Trigonal Pt3In2Te2 from first principles

Pt3In2Te2 was modelled from Ni3In2Te2 (R-3m) by replacing Ni by Pt.

Method
r2SCAN: meta-GGA DFT (our DFT code), gave the structure
PBEsol: plane-wave DFT (our DFT code), relaxed for itself
SevenNet-0: machine-learned potential, relaxed for itself

Computing times, on virtual CPUs of a shared AMD EPYC server
Method | k-points | One run
r2SCAN (our DFT code) | 9×9×9 | 76 s on 1 CPU
r2SCAN (GPAW) | 9×9×9 | not given
PBEsol (our DFT code) | 9×9×9 | 54 s on 1 CPU
r2SCAN+rVV10 (VASP) | 9×9×9 | not given
HSE06 (our DFT code) | 7×7×7 | 70 s on 8 CPUs
SevenNet-0 | n/a | under 1 s on 1 CPU
One run is the wall time to compute the 7-atom cell from scratch, at fixed geometry with those k-points, plus any analysis of its bands, orbitals and charges, which differs between methods.

A machine-learned potential finds that this structure, once disturbed, distorts and gains at least 15 meV per atom. The density of states is a broadened average over interpolated bands, and can be 20% or more from the value at the Fermi level itself.

Structure
{"space_group": "R-3m (No. 166, hexagonal axes)", "abc_angstrom": [5.733, 5.733, 15.896], "angles": [90, 90, 120], "sites": [["Pt", "9d", 0, 0.5, 0.5], ["In", "3a", 0, 0, 0], ["In", "3b", 0, 0, 0.5], ["Te", "6c", 0, 0, 0.2967]]}

Stability
At 0 K, PBEsol finds it unstable, with imaginary vibration at the zone centre (down to 44i cm⁻¹).

Properties
Formation energy (eV/atom): r2SCAN gives −0.325, PBEsol gives −0.286, SevenNet-0 gives −0.397
Volume per atom (Å³): r2SCAN gives 21.54, PBEsol gives 20.84, SevenNet-0 gives 22.74
Bulk modulus (GPa): PBEsol gives 91, SevenNet-0 gives 63
Density of states at E_F (states/eV per atom): r2SCAN gives 0.37, PBEsol gives 0.37
Shear modulus (GPa): PBEsol gives 33, SevenNet-0 gives 13
Debye temperature from elasticity (K): PBEsol gives 200, SevenNet-0 gives 130
Highest phonon at Γ (cm⁻¹): PBEsol gives 211, SevenNet-0 gives 186

It has no band gap in r2SCAN, and the states at the Fermi level are mainly Pt d and Te p. It has none in HSE06 either.